Relaxed structures: Ca2V2O7

In Ca2V2O7, every V atom was replaced by Sb or Bi. Each began in the structure of Ca2V2O7, and the atoms and the lattice relaxed within its symmetry.

Ca2Sb2O7 (C2/m), relaxed in r2SCAN+D3(BJ) (our DFT code):
{"group": "C2/m", "cell": {"a": 6.704, "b": 9.876, "c": 5.4, "beta": 100.9}, "sites": [["Ca", "4g", 0, 0.3073, 0], ["O", "2c", 0, 0, 0.5], ["O", "4i", 0.0683, 0.5, 0.2878], ["O", "8j", 0.2294, 0.1622, 0.2081], ["Sb", "4i", 0.245, 0.5, 0.6124]]}

Ca2Sb2O7 (C2/m), relaxed in LDA (CP2K):
{"group": "C2/m", "cell": {"a": 6.764, "b": 9.836, "c": 5.335, "beta": 101.11}, "sites": [["Ca", "4g", 0, 0.307, 0], ["O", "2c", 0, 0, 0.5], ["O", "4i", 0.067, 0.5, 0.2824], ["O", "8j", 0.2319, 0.1644, 0.2051], ["Sb", "4i", 0.2454, 0.5, 0.6132]]}

Ca2Bi2O7 (C2/m), relaxed in r2SCAN (our DFT code) (doubtful: two programs disagree under PBEsol):
{"group": "C2/m", "cell": {"a": 7.093, "b": 9.968, "c": 5.525, "beta": 100.84}, "sites": [["Bi", "4i", 0.2431, 0.5, 0.6123], ["Ca", "4g", 0, 0.3061, 0], ["O", "2c", 0, 0, 0.5], ["O", "4i", 0.0638, 0.5, 0.2761], ["O", "8j", 0.2359, 0.1707, 0.2007]]}

Ca2Bi2O7 (C2/m), relaxed in r2SCAN+D3(BJ) (our DFT code):
{"group": "C2/m", "cell": {"a": 7.097, "b": 9.87, "c": 5.499, "beta": 100.56}, "sites": [["Bi", "4i", 0.2424, 0.5, 0.6101], ["Ca", "4g", 0, 0.3052, 0], ["O", "2c", 0, 0, 0.5], ["O", "4i", 0.0637, 0.5, 0.2743], ["O", "8j", 0.2372, 0.1724, 0.2036]]}

Ca2Bi2O7 (C2/m), relaxed in LDA (CP2K):
{"group": "C2/m", "cell": {"a": 7.132, "b": 9.795, "c": 5.429, "beta": 100.64}, "sites": [["Bi", "4i", 0.2427, 0.5, 0.6099], ["Ca", "4g", 0, 0.3045, 0], ["O", "2c", 0, 0, 0.5], ["O", "4i", 0.0616, 0.5, 0.2701], ["O", "8j", 0.2396, 0.1744, 0.2008]]}

Ca2Bi2O7 (C2/m), held on the lattice of Ca2V2O7, relaxed in r2SCAN (our DFT code):
{"group": "C2/m", "cell": {"a": 7.222, "b": 9.259, "c": 4.951, "beta": 102.29}, "sites": [["Bi", "4i", 0.2425, 0.5, 0.6021], ["Ca", "4g", 0, 0.2935, 0], ["O", "2c", 0, 0, 0.5], ["O", "4i", 0.057, 0.5, 0.249], ["O", "8j", 0.2439, 0.3095, 0.7679]]}

Ca2Bi2O7 (C2/m), held on the lattice of Ca2V2O7, relaxed in PBEsol (our DFT code):
{"group": "C2/m", "cell": {"a": 7.171, "b": 9.241, "c": 4.944, "beta": 102.34}, "sites": [["Bi", "4i", 0.2411, 0.5, 0.6043], ["Ca", "4g", 0, 0.2932, 0], ["O", "2c", 0, 0, 0.5], ["O", "4i", 0.0548, 0.5, 0.2466], ["O", "8j", 0.243, 0.3075, 0.7676]]}

Ca2Bi2O7 (C2/m), held on the lattice of Ca2V2O7, relaxed in r2SCAN+D3(BJ) (our DFT code):
{"group": "C2/m", "cell": {"a": 7.206, "b": 9.191, "c": 4.935, "beta": 102.11}, "sites": [["Bi", "4i", 0.2416, 0.5, 0.6014], ["Ca", "4g", 0, 0.2919, 0], ["O", "2c", 0, 0, 0.5], ["O", "4i", 0.0569, 0.5, 0.2477], ["O", "8j", 0.2424, 0.3078, 0.7651]]}

Ca2Bi2O7 (C2/m), held on the lattice of Ca2V2O7, relaxed in LDA (CP2K):
{"group": "C2/m", "cell": {"a": 7.121, "b": 9.11, "c": 4.889, "beta": 101.87}, "sites": [["Bi", "4i", 0.2397, 0.5, 0.5995], ["Ca", "4g", 0, 0.2895, 0], ["O", "2c", 0, 0, 0.5], ["O", "4i", 0.0565, 0.5, 0.2407], ["O", "8j", 0.2405, 0.3056, 0.765]]}
